Relaxed structures from a DFT study of N on P's site in BP (F-43m)

They can include metastable forms and reference structures, such as a clean host or a free molecule. Learned potentials proposed many of the starting structures, and made any amorphous part.

A periodic cell (B27NP26), relaxed in r2SCAN with forces of up to 0.28 eV/Å left:
54
Lattice="-6.8043 0 6.8043 0 6.8043 6.8043 -6.8043 6.8043 0" pbc="T T T"
B -4.534 2.27 2.273
B -6.805 4.538 2.276
B -2.266 4.537 2.277
B -9.071 6.801 2.276
P -3.399 3.404 3.398
P -5.681 5.706 3.366
P -7.903 7.926 3.365
B -6.807 2.275 4.54
B -2.266 2.277 4.539
B -9.07 4.537 4.54
B -4.527 4.536 4.54
B -0.004 4.539 4.54
B -11.332 6.8 4.541
B -6.805 6.803 4.542
B -2.264 6.799 4.54
P -5.678 3.375 5.695
P -7.936 5.67 5.665
P -3.399 5.671 5.664
P -10.232 7.928 5.696
P -5.667 7.939 5.663
P -7.937 10.21 5.665
B -9.072 2.274 6.804
B -11.334 4.537 6.803
B -6.805 4.539 6.804
B -2.266 4.539 6.801
B -9.067 6.801 6.803
B -4.533 6.805 6.809
B -6.801 9.074 6.808
B -11.48 8.93 6.95
B -13.462 6.951 6.953
P -7.906 3.374 7.921
P -10.232 5.701 7.92
P -5.668 5.669 7.934
N -12.47 7.938 7.92
P -7.938 7.94 7.934
P -3.397 7.94 7.934
P -10.236 10.174 7.948
P -5.668 10.211 7.933
P -7.903 12.51 7.948
B -11.48 6.949 8.932
B -13.465 8.931 8.933
B -6.802 6.806 9.077
B -9.068 9.078 9.081
B -11.333 11.342 9.08
P -7.936 5.671 10.202
P -5.668 7.939 10.205
P -10.237 7.955 10.168
P -12.458 10.175 10.169
P -7.936 10.209 10.202
P -10.203 12.476 10.202
B -11.334 9.077 11.345
P -7.908 7.952 12.501
P -10.203 10.209 12.469
P -12.462 12.504 12.499

A periodic cell (B27NP26, charge -2), relaxed in r2SCAN with forces of up to 0.19 eV/Å left:
54
Lattice="-6.8043 0 6.8043 0 6.8043 6.8043 -6.8043 6.8043 0" pbc="T T T"
B -2.274 4.526 2.252
P -5.693 5.727 3.326
P -7.882 7.911 3.322
P -3.408 3.394 3.384
B -2.271 2.256 4.52
B -4.549 4.529 4.52
B -6.815 6.793 4.526
P -3.409 5.655 5.648
P -7.951 10.2 5.65
P -5.68 3.352 5.707
P -7.939 5.666 5.656
P -10.253 7.927 5.708
P -5.67 7.936 5.654
B -0.141 6.669 6.702
B -6.809 4.529 6.794
B -9.074 6.798 6.793
B -4.54 6.794 6.797
B -6.813 9.067 6.797
B -9.103 11.309 6.807
B -11.451 8.959 7.067
P -7.891 3.344 7.91
P -10.257 5.717 7.911
P -5.667 5.661 7.93
P -7.946 7.94 7.93
P -3.396 7.925 7.924
P -10.227 10.183 7.949
P -5.682 10.213 7.923
P -7.953 12.461 7.884
N -12.252 8.158 8.132
B -13.38 8.945 8.949
B -11.46 7.039 8.954
B -6.813 6.795 9.066
B -9.068 9.082 9.087
B -4.546 9.062 9.062
B -11.331 11.341 9.086
B -6.832 11.35 9.06
B -9.063 13.579 9.062
P -7.949 5.659 10.188
P -10.229 7.948 10.177
P -5.676 7.93 10.209
P -12.464 10.182 10.178
P -7.934 10.203 10.201
P -10.212 12.477 10.202
B -9.097 6.811 11.31
B -11.335 9.077 11.349
B -13.601 11.315 11.311
B -9.076 11.336 11.338
B -6.823 9.058 11.359
B -11.352 13.591 11.363
P -7.946 7.894 12.467
P -10.209 10.204 12.474
P -12.518 12.469 12.469
B -9.062 9.056 13.594
B -11.354 11.353 13.596

A periodic cell (B27NP26, charge -1, net moment 1 μB), relaxed in r2SCAN with forces of up to 0.29 eV/Å left:
54
Lattice="-6.8043 0 6.8043 0 6.8043 6.8043 -6.8043 6.8043 0" pbc="T T T"
B -2.269 4.534 2.274
P -3.404 3.399 3.391
P -5.686 5.705 3.354
P -7.902 7.92 3.354
B -6.813 2.273 4.538
B -2.271 2.269 4.536
B -4.534 4.531 4.535
B -0.005 4.536 4.536
B -11.332 6.795 4.539
B -6.809 6.798 4.538
B -2.267 6.796 4.536
P -5.679 3.37 5.692
P -7.938 5.668 5.655
P -3.401 5.663 5.659
P -10.235 7.927 5.693
P -5.671 7.936 5.655
P -7.943 10.207 5.66
B -6.811 4.533 6.8
B -9.072 6.795 6.8
B -4.537 6.8 6.804
B -6.806 9.07 6.805
B -9.073 11.338 6.807
B -13.472 6.943 6.96
B -11.478 8.929 6.962
P -7.91 3.369 7.917
P -10.238 5.698 7.917
P -5.67 5.662 7.927
N -12.474 7.936 7.926
P -7.945 7.937 7.926
P -3.399 7.934 7.927
P -10.24 10.17 7.932
P -5.673 10.21 7.926
P -7.905 12.508 7.932
B -11.48 6.946 8.937
B -13.471 8.928 8.939
B -6.806 6.801 9.071
B -9.075 9.078 9.077
B -4.537 9.07 9.071
B -11.332 11.334 9.076
B -6.814 11.341 9.077
B -9.071 13.598 9.077
P -7.938 5.668 10.196
P -5.671 7.935 10.2
P -10.243 7.952 10.159
P -12.46 10.168 10.16
P -7.942 10.207 10.193
P -10.205 12.468 10.192
B -11.337 9.074 11.343
B -9.073 11.338 11.34
P -7.911 7.944 12.496
P -10.208 10.203 12.459
P -12.467 12.501 12.496
B -9.075 9.075 13.605
B -11.336 11.338 13.604

A periodic cell (B64NP63), relaxed in r2SCAN:
128
Lattice="-9.0723 0 9.0723 0 9.0723 9.0723 -9.0723 9.0723 0" pbc="T T T"
B -4.537 4.536 0
B -4.534 2.268 2.268
B -6.805 4.54 2.267
B -2.249 4.517 2.269
B -9.077 6.804 2.272
B -4.555 6.824 2.27
B -11.341 9.069 2.273
P -3.397 3.401 3.4
P -5.672 5.674 3.401
P -7.955 7.977 3.363
P -10.167 10.191 3.363
B -6.805 2.268 4.538
B -2.249 2.27 4.517
B -4.535 4.537 4.537
B 0 4.517 4.517
B -11.341 6.804 4.537
B -6.803 6.824 4.517
B -2.268 6.804 4.537
B -9.077 9.069 4.537
B -4.556 9.072 4.516
P -5.672 3.401 5.675
P -7.942 5.67 5.67
P -3.402 5.67 5.671
P -10.208 7.936 5.672
P -5.671 7.94 5.665
P -12.476 10.203 5.67
P -7.938 10.206 5.666
P -10.204 12.473 5.665
B -9.076 2.273 6.802
B -4.556 2.271 6.824
B -11.341 4.537 6.804
B -6.804 4.516 6.824
B -2.268 4.537 6.804
B -13.607 6.803 6.803
B -9.072 6.806 6.805
B -4.535 6.804 6.804
B -0.002 6.825 6.824
B -15.871 9.068 6.802
B -11.34 9.074 6.805
B -6.805 9.073 6.801
B -2.247 9.072 6.825
B -9.072 11.341 6.802
B -4.537 11.34 6.805
B -6.805 13.608 6.805
P -10.208 5.671 7.936
P -5.672 5.665 7.94
P -12.473 7.936 7.936
P -7.936 7.939 7.939
P -3.397 7.94 7.94
P -10.205 10.208 7.939
P -5.671 10.205 7.939
P -12.479 12.473 7.941
P -7.939 12.474 7.939
P -10.204 14.747 7.94
P -7.956 3.362 7.978
P -14.782 10.19 7.977
B -11.342 2.273 9.068
B -9.076 4.538 9.068
B -4.556 4.516 9.072
B -15.872 6.804 9.067
B -11.339 6.806 9.072
B -6.805 6.802 9.072
B -2.248 6.825 9.071
B -13.607 9.068 9.067
B -9.072 9.073 9.072
B -4.533 9.074 9.073
B -11.343 11.34 9.073
B -6.804 11.341 9.072
B -9.071 13.612 9.073
B -18 9.217 9.215
B -16.022 11.196 9.216
P -10.167 3.364 10.189
P -12.475 5.671 10.203
P -7.939 5.667 10.206
P -10.206 7.939 10.208
P -5.671 7.939 10.204
P -14.78 7.977 10.189
N -17.01 10.207 10.202
P -12.478 10.206 10.205
P -7.938 10.206 10.206
P -3.398 10.207 10.207
P -14.783 12.434 10.223
P -10.205 12.474 10.204
P -5.671 12.474 10.208
P -12.474 14.743 10.21
P -7.938 14.747 10.206
P -10.166 17.051 10.223
B -16.016 9.212 11.2
B -18.004 11.201 11.199
B -9.073 6.802 11.34
B -4.537 6.806 11.339
B -11.343 9.073 11.34
B -6.805 9.073 11.34
B -13.607 11.345 11.344
B -9.072 11.341 11.34
B -15.873 13.611 11.344
B -11.339 13.608 11.34
P -14.781 10.224 12.435
P -16.994 12.436 12.435
P -10.205 5.665 12.473
P -12.478 7.94 12.473
P -7.94 7.939 12.473
P -10.206 10.205 12.473
P -5.671 10.208 12.473
P -12.473 12.476 12.476
P -7.936 12.474 12.473
P -14.741 14.744 12.476
P -10.208 14.741 12.476
P -12.476 17.009 12.476
B -6.804 6.806 13.607
B -9.072 9.073 13.611
B -4.538 9.073 13.607
B -15.873 11.345 13.61
B -11.339 11.341 13.607
B -13.608 13.609 13.609
B -9.072 13.607 13.607
P -10.204 7.941 14.747
P -12.474 10.21 14.742
P -7.938 10.206 14.746
P -14.741 12.476 14.744
P -10.208 12.476 14.741
P -17.007 14.744 14.743
P -12.474 14.741 14.742
P -14.74 17.008 14.741
P -12.476 12.476 17.009
P -14.74 14.741 17.009
P -16.993 17.051 17.049
P -10.166 10.225 17.05

A periodic cell (B27NP26), relaxed in HSE06:
54
Lattice="-6.8043 0 6.8043 0 6.8043 6.8043 -6.8043 6.8043 0" pbc="T T T"
B -4.534 2.27 2.273
B -6.805 4.538 2.276
B -2.266 4.537 2.277
B -9.071 6.801 2.276
P -3.399 3.404 3.398
P -5.681 5.706 3.366
P -7.903 7.926 3.365
B -6.807 2.275 4.54
B -2.266 2.277 4.539
B -9.07 4.537 4.54
B -4.527 4.536 4.54
B -0.004 4.539 4.54
B -11.332 6.8 4.541
B -6.805 6.803 4.542
B -2.264 6.799 4.54
P -5.678 3.375 5.695
P -7.936 5.67 5.665
P -3.399 5.671 5.664
P -10.232 7.928 5.696
P -5.667 7.939 5.663
P -7.937 10.21 5.665
B -9.072 2.274 6.804
B -11.334 4.537 6.803
B -6.805 4.539 6.804
B -2.266 4.539 6.801
B -9.067 6.801 6.803
B -4.533 6.805 6.809
B -6.801 9.074 6.808
B -11.48 8.93 6.95
B -13.462 6.951 6.953
P -7.906 3.374 7.921
P -10.232 5.701 7.92
P -5.668 5.669 7.934
N -12.47 7.938 7.92
P -7.938 7.94 7.934
P -3.397 7.94 7.934
P -10.236 10.174 7.948
P -5.668 10.211 7.933
P -7.903 12.51 7.948
B -11.48 6.949 8.932
B -13.465 8.931 8.933
B -6.802 6.806 9.077
B -9.068 9.078 9.081
B -11.333 11.342 9.08
P -7.936 5.671 10.202
P -5.668 7.939 10.205
P -10.237 7.955 10.168
P -12.458 10.175 10.169
P -7.936 10.209 10.202
P -10.203 12.476 10.202
B -11.334 9.077 11.345
P -7.908 7.952 12.501
P -10.203 10.209 12.469
P -12.462 12.504 12.499

A periodic cell (B27NP26, charge -2), relaxed in HSE06:
54
Lattice="-6.8043 0 6.8043 0 6.8043 6.8043 -6.8043 6.8043 0" pbc="T T T"
P -5.687 5.728 3.323
P -7.88 7.916 3.322
P -3.405 3.398 3.387
B -2.269 2.254 4.52
B -4.55 4.533 4.521
B -6.813 6.793 4.522
B -11.351 6.789 4.561
P -7.95 10.202 5.649
P -5.671 3.354 5.711
P -7.939 5.668 5.654
P -3.407 5.655 5.65
P -10.251 7.932 5.71
P -5.672 7.936 5.653
B -0.152 6.659 6.694
B -6.812 4.529 6.791
B -9.076 6.795 6.793
B -4.541 6.795 6.798
B -6.812 9.069 6.798
B -9.103 11.307 6.809
B -11.452 8.956 7.067
P -7.886 3.345 7.918
P -10.259 5.72 7.919
P -5.668 5.658 7.928
P -7.947 7.939 7.929
P -3.395 7.926 7.924
P -10.23 10.182 7.944
P -5.681 10.214 7.925
P -7.956 12.459 7.885
N -12.246 8.163 8.134
B -11.462 7.042 8.95
B -13.378 8.941 8.945
B -9.078 4.527 9.055
B -6.811 6.795 9.066
B -9.071 9.081 9.085
B -4.543 9.063 9.065
B -11.332 11.338 9.087
B -6.832 11.35 9.062
B -9.063 13.581 9.064
P -7.948 5.658 10.189
P -10.229 7.942 10.174
P -5.677 7.932 10.21
P -12.473 10.181 10.174
P -7.936 10.2 10.201
P -10.213 12.476 10.204
B -9.098 6.812 11.31
B -11.337 9.076 11.341
B -13.597 11.316 11.312
B -9.077 11.334 11.34
B -6.82 9.061 11.364
P -7.948 7.892 12.466
P -10.213 10.199 12.472
P -12.519 12.469 12.469
B -9.059 9.06 13.596
B -11.352 11.354 13.597

A periodic cell (B27NP26, charge -1, net moment 1 μB), relaxed in HSE06:
54
Lattice="-6.8043 0 6.8043 0 6.8043 6.8043 -6.8043 6.8043 0" pbc="T T T"
B -2.269 4.534 2.274
P -3.404 3.399 3.391
P -5.686 5.705 3.354
P -7.902 7.92 3.354
B -6.813 2.273 4.538
B -2.271 2.269 4.536
B -4.534 4.531 4.535
B -0.005 4.536 4.536
B -11.332 6.795 4.539
B -6.809 6.798 4.538
B -2.267 6.796 4.536
P -5.679 3.37 5.692
P -7.938 5.668 5.655
P -3.401 5.663 5.659
P -10.235 7.927 5.693
P -5.671 7.936 5.655
P -7.943 10.207 5.66
B -6.811 4.533 6.8
B -9.072 6.795 6.8
B -4.537 6.8 6.804
B -6.806 9.07 6.805
B -9.073 11.338 6.807
B -13.472 6.943 6.96
B -11.478 8.929 6.962
P -7.91 3.369 7.917
P -10.238 5.698 7.917
P -5.67 5.662 7.927
N -12.474 7.936 7.926
P -7.945 7.937 7.926
P -3.399 7.934 7.927
P -10.24 10.17 7.932
P -5.673 10.21 7.926
P -7.905 12.508 7.932
B -11.48 6.946 8.937
B -13.471 8.928 8.939
B -6.806 6.801 9.071
B -9.075 9.078 9.077
B -4.537 9.07 9.071
B -11.332 11.334 9.076
B -6.814 11.341 9.077
B -9.071 13.598 9.077
P -7.938 5.668 10.196
P -5.671 7.935 10.2
P -10.243 7.952 10.159
P -12.46 10.168 10.16
P -7.942 10.207 10.193
P -10.205 12.468 10.192
B -11.337 9.074 11.343
B -9.073 11.338 11.34
P -7.911 7.944 12.496
P -10.208 10.203 12.459
P -12.467 12.501 12.496
B -9.075 9.075 13.605
B -11.336 11.338 13.604

A periodic cell (B27NP26), relaxed in DD-RSH-CAM:
54
Lattice="-6.8043 0 6.8043 0 6.8043 6.8043 -6.8043 6.8043 0" pbc="T T T"
B -4.534 2.27 2.273
B -6.805 4.538 2.276
B -2.266 4.537 2.277
B -9.071 6.801 2.276
P -3.399 3.404 3.398
P -5.681 5.706 3.366
P -7.903 7.926 3.365
B -6.807 2.275 4.54
B -2.266 2.277 4.539
B -9.07 4.537 4.54
B -4.527 4.536 4.54
B -0.004 4.539 4.54
B -11.332 6.8 4.541
B -6.805 6.803 4.542
B -2.264 6.799 4.54
P -5.678 3.375 5.695
P -7.936 5.67 5.665
P -3.399 5.671 5.664
P -10.232 7.928 5.696
P -5.667 7.939 5.663
P -7.937 10.21 5.665
B -9.072 2.274 6.804
B -11.334 4.537 6.803
B -6.805 4.539 6.804
B -2.266 4.539 6.801
B -9.067 6.801 6.803
B -4.533 6.805 6.809
B -6.801 9.074 6.808
B -11.48 8.93 6.95
B -13.462 6.951 6.953
P -7.906 3.374 7.921
P -10.232 5.701 7.92
P -5.668 5.669 7.934
N -12.47 7.938 7.92
P -7.938 7.94 7.934
P -3.397 7.94 7.934
P -10.236 10.174 7.948
P -5.668 10.211 7.933
P -7.903 12.51 7.948
B -11.48 6.949 8.932
B -13.465 8.931 8.933
B -6.802 6.806 9.077
B -9.068 9.078 9.081
B -11.333 11.342 9.08
P -7.936 5.671 10.202
P -5.668 7.939 10.205
P -10.237 7.955 10.168
P -12.458 10.175 10.169
P -7.936 10.209 10.202
P -10.203 12.476 10.202
B -11.334 9.077 11.345
P -7.908 7.952 12.501
P -10.203 10.209 12.469
P -12.462 12.504 12.499

A periodic cell (B27NP26, charge -2), relaxed in DD-RSH-CAM:
54
Lattice="-6.8043 0 6.8043 0 6.8043 6.8043 -6.8043 6.8043 0" pbc="T T T"
P -5.686 5.73 3.323
P -7.878 7.917 3.322
P -3.405 3.398 3.387
B -2.269 2.256 4.52
B -4.55 4.533 4.521
B -6.814 6.792 4.523
B -6.819 2.258 4.56
B -11.349 6.791 4.561
P -3.408 5.656 5.65
P -7.95 10.202 5.649
P -5.67 3.355 5.711
P -7.939 5.668 5.654
P -10.25 7.934 5.71
P -5.672 7.936 5.652
B -0.149 6.662 6.697
B -6.812 4.529 6.792
B -9.076 6.795 6.794
B -4.54 6.795 6.798
B -6.812 9.069 6.798
B -9.103 11.307 6.81
B -11.456 8.952 7.069
P -7.885 3.345 7.919
P -10.258 5.721 7.92
P -5.667 5.657 7.928
P -7.947 7.94 7.929
P -3.395 7.927 7.924
P -10.232 10.18 7.942
P -5.68 10.213 7.925
P -7.956 12.459 7.888
N -12.255 8.155 8.128
B -11.466 7.043 8.948
B -13.377 8.937 8.943
B -9.078 4.527 9.056
B -6.811 6.795 9.065
B -9.072 9.081 9.085
B -4.543 9.064 9.065
B -11.332 11.337 9.087
B -6.831 11.35 9.064
B -9.064 13.583 9.066
P -7.948 5.659 10.187
P -10.231 7.941 10.173
P -5.676 7.932 10.209
P -12.474 10.179 10.173
P -7.937 10.2 10.2
P -10.213 12.474 10.203
B -9.097 6.812 11.31
B -11.338 9.075 11.342
B -13.597 11.317 11.312
B -9.077 11.334 11.34
P -7.949 7.896 12.465
P -10.214 10.199 12.47
P -12.514 12.468 12.468
B -9.059 9.062 13.598
B -11.35 11.354 13.599

A periodic cell (B27NP26, charge -1, net moment 1 μB), relaxed in DD-RSH-CAM:
54
Lattice="-6.8043 0 6.8043 0 6.8043 6.8043 -6.8043 6.8043 0" pbc="T T T"
B -2.269 4.534 2.274
P -3.404 3.399 3.391
P -5.686 5.705 3.354
P -7.902 7.92 3.354
B -6.813 2.273 4.538
B -2.271 2.269 4.536
B -4.534 4.531 4.535
B -0.005 4.536 4.536
B -11.332 6.795 4.539
B -6.809 6.798 4.538
B -2.267 6.796 4.536
P -5.679 3.37 5.692
P -7.938 5.668 5.655
P -3.401 5.663 5.659
P -10.235 7.927 5.693
P -5.671 7.936 5.655
P -7.943 10.207 5.66
B -6.811 4.533 6.8
B -9.072 6.795 6.8
B -4.537 6.8 6.804
B -6.806 9.07 6.805
B -9.073 11.338 6.807
B -13.472 6.943 6.96
B -11.478 8.929 6.962
P -7.91 3.369 7.917
P -10.238 5.698 7.917
P -5.67 5.662 7.927
N -12.474 7.936 7.926
P -7.945 7.937 7.926
P -3.399 7.934 7.927
P -10.24 10.17 7.932
P -5.673 10.21 7.926
P -7.905 12.508 7.932
B -11.48 6.946 8.937
B -13.471 8.928 8.939
B -6.806 6.801 9.071
B -9.075 9.078 9.077
B -4.537 9.07 9.071
B -11.332 11.334 9.076
B -6.814 11.341 9.077
B -9.071 13.598 9.077
P -7.938 5.668 10.196
P -5.671 7.935 10.2
P -10.243 7.952 10.159
P -12.46 10.168 10.16
P -7.942 10.207 10.193
P -10.205 12.468 10.192
B -11.337 9.074 11.343
B -9.073 11.338 11.34
P -7.911 7.944 12.496
P -10.208 10.203 12.459
P -12.467 12.501 12.496
B -9.075 9.075 13.605
B -11.336 11.338 13.604
